Relaxed structures: GaAl5N3P3

In GaAl5N3P3, one Al atom in 15 (site 1 of 5) was replaced by Sc or Ge. All runs used one cell of 36 atoms, in which the atoms and the lattice relaxed.

GaAl5N3P3 (Cm), relaxed in PBE (VASP):
{"group": "Cm", "cell": {"a": 12.69, "b": 3.518, "c": 8.575, "beta": 106.7}, "sites": [["Al", "2a", 0.0576, 0, 0.6488], ["Al", "2a", 0.1098, 0, 0.2316], ["Al", "2a", 0.2388, 0.5, 0.9221], ["Al", "2a", 0.2755, 0.5, 0.5949], ["Al", "2a", 0.3703, 0, 0.2237], ["Ga", "2a", 0.4378, 0, 0.8728], ["N", "2a", 0.1517, 0.5, 0.6974], ["N", "2a", 0.3164, 0, 0.985], ["N", "2a", 0.4269, 0.5, 0.7421], ["P", "2a", 0.1077, 0.5, 0.0618], ["P", "2a", 0.2725, 0, 0.4261], ["P", "2a", 0.4751, 0.5, 0.3537]]}

Sc substituting for Al (site 1 of 5) in GaAl5N3P3 (Cm), 1 in 15, relaxed in PBE (VASP):
36
Lattice="-6.3497 5.3498 0.1434 6.3497 5.3498 -0.1434 2.2285 0 -8.2686" pbc="T T T"
P 3.437 1.773 -7.78
P 3.489 5.35 -7.826
P 3.437 8.926 -7.78
Al 0.107 1.878 -6.355
Al 3.131 3.585 -6.414
Al 0.095 5.35 -6.36
Al 3.131 7.115 -6.414
Al 0.107 8.821 -6.355
Al -3.308 5.35 -6.249
P 7.384 5.35 -5.513
P 1.165 3.602 -5.312
P 1.165 7.098 -5.312
P 4.737 3.526 -4.824
P 4.737 7.173 -4.824
P -1.657 5.35 -4.71
Al 4.395 5.35 -3.514
Al -1.975 3.593 -3.287
Al -1.975 7.107 -3.287
Al 1.509 3.592 -2.927
Al 1.509 7.107 -2.927
Al -4.881 5.35 -2.769
N 2.573 5.35 -2.632
N 2.578 1.755 -2.536
N 2.578 8.945 -2.536
N 5.875 5.35 -2.201
N -0.358 3.603 -2.133
N -0.358 7.097 -2.133
Ga -0.505 1.894 -1.023
Ga -0.511 5.35 -1.025
Ga -0.505 8.806 -1.023
Sc 3.471 5.35 -0.746
Al -3.152 3.635 -0.551
Al -3.152 7.065 -0.551
N -2.302 5.35 -0.051
N -2.248 2.007 -0.011
N -2.248 8.693 -0.011

Ge substituting for Al (site 1 of 5) in GaAl5N3P3 (Cm), 1 in 15, relaxed in PBE (VASP):
36
Lattice="-6.3878 5.3408 0.127 6.3878 5.3408 -0.127 2.2217 0 -8.2217" pbc="T T T"
P 3.429 1.771 -7.765
P 3.429 8.91 -7.765
P 3.395 5.341 -7.746
Al 3.142 3.533 -6.351
Al 3.142 7.148 -6.351
Al 0.11 1.839 -6.323
Al 0.09 5.341 -6.344
Al 0.11 8.843 -6.323
Al -3.307 5.341 -6.239
P 7.472 5.341 -5.46
P 1.158 3.593 -5.289
P 1.158 7.089 -5.289
P 4.764 3.56 -4.786
P 4.764 7.121 -4.786
P -1.656 5.341 -4.7
Al 4.452 5.341 -3.384
Al -1.966 3.57 -3.29
Al -1.966 7.112 -3.29
Al 1.511 3.531 -2.898
Al 1.511 7.15 -2.898
Al -4.878 5.341 -2.787
N 2.61 1.759 -2.537
N 2.606 5.341 -2.528
N 2.61 8.923 -2.537
N 6.026 5.341 -2.221
N -0.357 3.57 -2.127
N -0.357 7.111 -2.127
Ga -0.539 5.341 -1.071
Ga -0.541 1.81 -1.029
Ga -0.541 8.871 -1.029
Al -3.179 3.628 -0.571
Ge 3.217 5.341 -0.63
Al -3.179 7.054 -0.571
N -2.316 5.341 -0.075
N -2.286 1.985 -0.03
N -2.286 8.696 -0.03
